Relaxed structures: MgCdPb2O4

In MgCdPb2O4, every Mg atom was replaced by Cu or Zn. Each began in the structure of MgCdPb2O4, and the atoms and the lattice relaxed within its symmetry.

CuCdPb2O4 (P4mm), unstable to distortion according to a learned potential, relaxed in rev-vdW-DF2 (VASP):
{"group": "P4mm", "cell": {"a": 3.971, "c": 8.231}, "sites": [["Cd", "1b", 0.5, 0.5, 0.3334], ["Cu", "1a", 0, 0, 0.1029], ["O", "2c", 0, 0.5, 0.0719], ["O", "2c", 0, 0.5, 0.457], ["Pb", "1a", 0, 0, 0.5959], ["Pb", "1b", 0.5, 0.5, 0.91]]}

ZnCdPb2O4 (P4mm), unstable to distortion according to a learned potential, relaxed in rev-vdW-DF2 (VASP):
{"group": "P4mm", "cell": {"a": 4.032, "c": 8.112}, "sites": [["Cd", "1b", 0.5, 0.5, 0.3386], ["O", "2c", 0, 0.5, 0.0653], ["O", "2c", 0, 0.5, 0.4557], ["Pb", "1a", 0, 0, 0.5948], ["Pb", "1b", 0.5, 0.5, 0.9076], ["Zn", "1a", 0, 0, 0.1171]]}
